Relaxed structures: CuIn3Sb3

In CuIn3Sb3, every Cu atom was replaced by Co or Ag. Each began in the structure of CuIn3Sb3, and the atoms and the lattice relaxed within its symmetry.

AgIn3Sb3 (Fmm2), held on the lattice of CuIn3Sb3, relaxed in PBEsol (VASP):
{"group": "Fmm2", "cell": {"a": 4.414, "b": 4.541, "c": 33.031}, "sites": [["Ag", "4a", 0, 0, 0.2845], ["In", "4a", 0, 0, 0.7264], ["In", "4a", 0, 0, 0.8436], ["In", "4a", 0, 0, 0.9977], ["Sb", "4a", 0, 0, 0.152], ["Sb", "4a", 0, 0, 0.4207], ["Sb", "4a", 0, 0, 0.5751]]}
